Relaxed structures: Sc2Se3

In Sc2Se3, every Se atom was replaced by S or Te. Each began in the structure of Sc2Se3, and the atoms and the lattice relaxed within its symmetry.

Sc2Se3 (Immm), relaxed in LDA (GPAW):
{"group": "Immm", "cell": {"a": 3.735, "b": 5.276, "c": 11.471}, "sites": [["Sc", "4i", 0, 0, 0.1632], ["Se", "2b", 0, 0.5, 0.5], ["Se", "4j", 0, 0.5, 0.174]]}

Sc2S3 (Immm), relaxed in r2SCAN (VASP):
{"group": "Immm", "cell": {"a": 3.678, "b": 5.131, "c": 11.454}, "sites": [["S", "2b", 0, 0.5, 0.5], ["S", "4j", 0, 0.5, 0.1851], ["Sc", "4i", 0, 0, 0.1596]]}

Sc2S3 (Immm), relaxed in PBEsol (VASP):
{"group": "Immm", "cell": {"a": 3.63, "b": 5.082, "c": 11.271}, "sites": [["S", "2b", 0, 0.5, 0.5], ["S", "4j", 0, 0.5, 0.1821], ["Sc", "4i", 0, 0, 0.1606]]}

Sc2S3 (Immm), relaxed in LDA (GPAW):
{"group": "Immm", "cell": {"a": 3.592, "b": 5.026, "c": 11.098}, "sites": [["S", "2b", 0, 0.5, 0.5], ["S", "4j", 0, 0.5, 0.1804], ["Sc", "4i", 0, 0, 0.161]]}

Sc2Te3 (Immm), relaxed in r2SCAN (VASP):
{"group": "Immm", "cell": {"a": 4.115, "b": 5.857, "c": 12.777}, "sites": [["Sc", "4i", 0, 0, 0.1624], ["Te", "2b", 0, 0.5, 0.5], ["Te", "4j", 0, 0.5, 0.1762]]}

Sc2Te3 (Immm), relaxed in LDA (GPAW):
{"group": "Immm", "cell": {"a": 3.982, "b": 5.694, "c": 12.165}, "sites": [["Sc", "4i", 0, 0, 0.1666], ["Te", "2b", 0, 0.5, 0.5], ["Te", "4j", 0, 0.5, 0.1653]]}

Sc2S3 (Immm), held on the lattice of Sc2Se3, relaxed in r2SCAN (VASP):
{"group": "Immm", "cell": {"a": 3.831, "b": 5.395, "c": 11.897}, "sites": [["S", "2b", 0, 0.5, 0.5], ["S", "4j", 0, 0.5, 0.1958], ["Sc", "4i", 0, 0, 0.1589]]}

Sc2S3 (Immm), held on the lattice of Sc2Se3, relaxed in PBEsol (VASP):
{"group": "Immm", "cell": {"a": 3.778, "b": 5.342, "c": 11.666}, "sites": [["S", "2b", 0, 0.5, 0.5], ["S", "4j", 0, 0.5, 0.1929], ["Sc", "4i", 0, 0, 0.1594]]}

Sc2S3 (Immm), held on the lattice of Sc2Se3, relaxed in LDA (GPAW):
{"group": "Immm", "cell": {"a": 3.734, "b": 5.276, "c": 11.471}, "sites": [["S", "2b", 0, 0.5, 0.5], ["S", "4j", 0, 0.5, 0.191], ["Sc", "4i", 0, 0, 0.1597]]}
